Computed properties of CdMgV2O7 (C2)

CdMgV2O7 was modelled from CdZnV2O7 (C2; itself made from Cd2V2O7 by substitution) by replacing Zn by Mg.

Method
LDA: plane-wave DFT (GPAW), gave the structure
r2SCANh: hybrid DFT (VASP), at the LDA geometry
SevenNet-l3i5: machine-learned potential, relaxed for itself

Computing times, on virtual CPUs of a shared server
Method | k-points | One run
LDA (GPAW) | 5×5×6 | 2.3 min on 8 CPUs
r2SCAN (VASP) | 5×5×6 | not given
r2SCANh (VASP) | 3×3×3 | not given
SevenNet-l3i5 | n/a | 1.2 s on 1 CPU
One run is the wall time to compute the 11-atom cell from scratch, at fixed geometry with those k-points, plus any analysis of its bands, orbitals and charges, which differs between methods.

The r2SCANh k-mesh misses a band edge, which was reached by a step of 0.12 eV along the LDA bands. In LDA, the conduction edge lies off the points of symmetry and was only roughly located, which at times puts the electron mass 10% or more off.

Structure
The crystal is monoclinic (C2). Its primitive cell in POSCAR format:
CdMgV2O7
1.0
-5.433 -0.0656 -0.0193
1.3722 -5.2573 -0.0193
0.6525 0.8552 4.7591
O V Mg Cd
7 2 1 1
Direct
0.8977 0.5848 0.3003
0.4152 0.1023 0.6997
0.0433 0.3724 0.7316
0.6276 0.9567 0.2684
0.0384 0.9616 0
0.5937 0.5997 0.7817
0.4003 0.4063 0.2183
0.2341 0.2278 0.9066
0.7722 0.7659 0.0934
0.6807 0.3193 0.5
0.2969 0.7031 0.5

Mg has 6 O at 2.06 to 2.09 Å; V has 4 O at 1.66 to 1.73 Å; Cd has 6 O at 2.15 to 2.49 Å.

Properties
Property | Method and value
Band gap (eV) | LDA gives 2.60, r2SCANh gives 3.87
Formation energy (eV/atom) | LDA gives −2.526
Volume per atom (Å³) | LDA gives 12.38, SevenNet-l3i5 gives 13.69
Harmonic-mean electron mass (m_e) | LDA gives 2.299

In LDA the gap is indirect; the valence edge is mainly O p; the conduction edge is mainly V d. In VASP, LDA gives a harmonic-mean electron mass of 2.503 m_e.

Stability
At 0 K, SevenNet-l3i5 finds it unstable against strain.